Hexagonal YTiPt from first principles

YTiPt was derived from ScTiNi (P-62m) by replacing Ni by Pt, then replacing Sc by Y.

Method
We optimised the atoms and lattice with plane-wave r2SCAN in our DFT code, keeping the symmetry. We then ran the hybrid HSE06 (our DFT code) on the result. For comparison we relaxed it with PBEsol (VASP) and rVV10+SOC (our DFT code).

Computing times, on virtual CPUs of a shared AMD EPYC server
Method | k-points | One run
r2SCAN (our DFT code) | 6×6×8 | 86 s on 1 CPU
r2SCAN (VASP) | 6×6×8 | not given
PBEsol (VASP) | 6×6×8 | not given
rVV10+SOC (our DFT code) | 6×6×8 | 1.9 min on 2 CPUs
mBEEF (VASP) | 6×6×8 | not given
r2SCAN+D3(BJ) (our DFT code) | 6×6×8 | 1.7 min on 1 CPU
HSE06 (our DFT code) | 6×6×8 | 2.2 min on 8 CPUs
PBEsol+DMFT (w2dynamics) | 8×6×6 | not given
One run is the wall time to compute the 9-atom cell from scratch, at fixed geometry with those k-points, plus any analysis of its bands, orbitals and charges, which differs between methods. DMFT's k-points and times are for primitive cells, which can have fewer atoms, and one run covers its bands and all the iterations of its loop.

Optical values are for the mean permittivity over polarisations, from direct transitions, broadened by 0.1 eV or more, and lack excitons, local fields and phonons. They have a k-mesh of their own, which can leave them a few per cent off. Free electrons have Gaussian fillings of 0.2 eV here, and an assumed damping of 0.1 eV. In tests on known metals, the reflectance of orange or red light was typically 5 points off, but up to 30 in coloured ones such as copper and gold. In tests on known crystals, the index and extinction at 193 nm were typically 0.1 off, and at times 0.6. HSE06 tends to make a metal's bands too wide and its moments too large, so a GGA is often nearer to measurement. The density of states is a broadened average over interpolated bands, and can be 20% or more from the value at the Fermi level itself.

Structure
The crystal is hexagonal (P-62m). Its primitive cell in fractional coordinates:
a, b, c = 6.806, 6.806, 4.625 Å; α, β, γ = 90°, 90°, 120°
Y 0 0.5831 0
Y 0.5831 0 0
Y 0.4169 0.4169 0
Ti 0 0.2486 0.5
Ti 0.2486 0 0.5
Ti 0.7514 0.7514 0.5
Pt 0 0 0
Pt 0.6667 0.3333 0.5
Pt 0.3333 0.6667 0.5

Properties
Formation energy (eV/atom): r2SCAN gives −0.886, PBEsol gives −0.795, rVV10+SOC gives −0.778
Volume per atom (Å³): r2SCAN gives 20.62, PBEsol gives 19.97, rVV10+SOC gives 21.02
Reflectance at 589 nm (%): PBEsol gives 52.9
Refractive index at 589 nm: PBEsol gives 2.91
Extinction coefficient at 193 nm: PBEsol gives 1.84
Density of states within 0.4 eV of E_F (states/eV per atom): r2SCAN gives 0.93, HSE06 gives 0.60, PBEsol gives 1.07, rVV10+SOC gives 1.14

It has no band gap in r2SCAN. It has none in HSE06 either. Dynamical mean-field theory (PBEsol+DMFT in w2dynamics; U = 3.7 eV and J = 0.57 eV on Ti d) describes the paramagnet at 600 K. Such results depend on U and J. The paramagnet is a Fermi liquid. It has a mass enhancement of 1.2 and no large unscreened d moment.

Stability
At 0 K, the machine-learned potential SevenNet-l3i5 finds no imaginary vibration in a supercell of 72 atoms.